Relaxed structures: V2CO

Films of V2CO with (11-20) faces were cut to different thicknesses. Each has the bulk's composition, and bare surfaces. Indices refer to the conventional cell of the ordered crystal (R-3m). On the cubic axes of the simpler crystal in which C and O aren't told apart, (11-20) is of the type {110}. The in-plane lattice was held at the bulk's, and all atoms relaxed.

The (11-20) surface of V2CO (R-3m), 4.4 Å film, relaxed in PBEsol (VASP):
12
Lattice="5.1484 0.0001 0 -1.662 4.786 0 0 0 15.9251" pbc="T T F"
C -0.831 2.393 6.433
O 2.574 0 6.642
V 0.759 1.277 6.717
V 2.728 3.509 6.717
C 0 0 7.963
V 3.514 1.211 7.963
O 1.743 2.393 7.963
V -0.028 3.575 7.963
V 0.759 1.277 9.208
V 2.728 3.509 9.208
O 2.574 0 9.283
C -0.831 2.393 9.492

The (11-20) surface of V2CO (R-3m), 5.9 Å film, relaxed in PBEsol (VASP):
16
Lattice="5.1484 0.0001 0 -1.662 4.786 0 0 0 17.3877" pbc="T T F"
C -0.831 2.393 6.375
O 2.574 0 6.646
V 0.776 1.31 6.763
V 2.71 3.476 6.763
V 3.567 1.227 7.846
V -0.08 3.559 7.846
C 0 0 7.986
O 1.743 2.393 8.025
O 2.574 0 9.362
C -0.831 2.393 9.401
V 0.751 1.166 9.542
V 2.736 3.62 9.542
V 3.541 1.083 10.624
V -0.055 3.703 10.624
O 1.743 2.393 10.742
C 0 0 11.012

The (11-20) surface of V2CO (R-3m), 7.3 Å film, relaxed in PBEsol (VASP):
20
Lattice="5.1484 0.0001 0 -1.662 4.786 0 0 0 18.8503" pbc="T T F"
C -0.831 2.393 6.347
O 2.574 0 6.683
V 0.765 1.321 6.721
V 2.721 3.466 6.721
V 3.55 1.24 7.847
V -0.064 3.546 7.847
C 0 0 7.939
O 1.743 2.393 8.038
O 2.574 0 9.425
V 0.645 1.169 9.425
C -0.831 2.393 9.425
V 2.841 3.617 9.425
O 1.743 2.393 10.812
C 0 0 10.911
V 3.55 1.24 11.003
V -0.064 3.546 11.003
V 0.765 1.321 12.129
V 2.721 3.466 12.129
O 2.574 0 12.168
C -0.831 2.393 12.503

The (11-20) surface of V2CO (R-3m), 8.8 Å film, relaxed in PBEsol (VASP):
24
Lattice="5.1484 0.0001 0 -1.662 4.786 0 0 0 20.3129" pbc="T T F"
C -0.831 2.393 6.346
O 2.574 0 6.687
V 0.772 1.322 6.748
V 2.714 3.464 6.748
V 3.568 1.244 7.841
V -0.082 3.542 7.841
C 0 0 7.96
O 1.743 2.393 8.047
C -0.831 2.393 9.369
O 2.574 0 9.459
V 0.696 1.159 9.475
V 2.791 3.628 9.475
V 3.622 1.235 10.838
V -0.135 3.552 10.838
C 0 0 10.944
O 1.743 2.393 10.853
O 2.574 0 12.266
C -0.831 2.393 12.353
V 0.749 1.149 12.472
V 2.737 3.637 12.472
V 3.545 1.071 13.565
O 1.743 2.393 13.626
V -0.059 3.715 13.565
C 0 0 13.967
